Relaxed structures: CaS

The amount of Bi in CaS was varied, by putting it in place of one S atom in cells of 32, 16 and 8 atoms. In each cell the atoms and the lattice relaxed.

Bi substituting for S in CaS (Fm-3m), 6.25% Bi, spin-polarized, relaxed in PBEsol:
{"group": "Im-3m", "cell": {"a": 11.38}, "sites": [["Bi", "2a", 0, 0, 0], ["Ca", "8c", 0.25, 0.25, 0.25], ["Ca", "12d", 0, 0.25, 0.5], ["Ca", "12e", 0, 0, 0.2634], ["S", "6b", 0, 0, 0.5], ["S", "24h", 0, 0.2517, 0.2517]]}

Bi substituting for S in CaS (Fm-3m), 12.5% Bi, relaxed in PBEsol:
{"group": "Fm-3m", "cell": {"a": 11.479}, "sites": [["Bi", "4b", 0, 0, 0.5], ["Ca", "8c", 0.25, 0.25, 0.25], ["Ca", "24e", 0, 0, 0.2396], ["S", "4a", 0, 0, 0], ["S", "24d", 0, 0.25, 0.25]]}

Bi substituting for S in CaS (Fm-3m), 25% Bi, relaxed in PBEsol:
{"group": "Pm-3m", "cell": {"a": 5.864}, "sites": [["Bi", "1b", 0.5, 0.5, 0.5], ["Ca", "1a", 0, 0, 0], ["Ca", "3c", 0, 0.5, 0.5], ["S", "3d", 0, 0, 0.5]]}
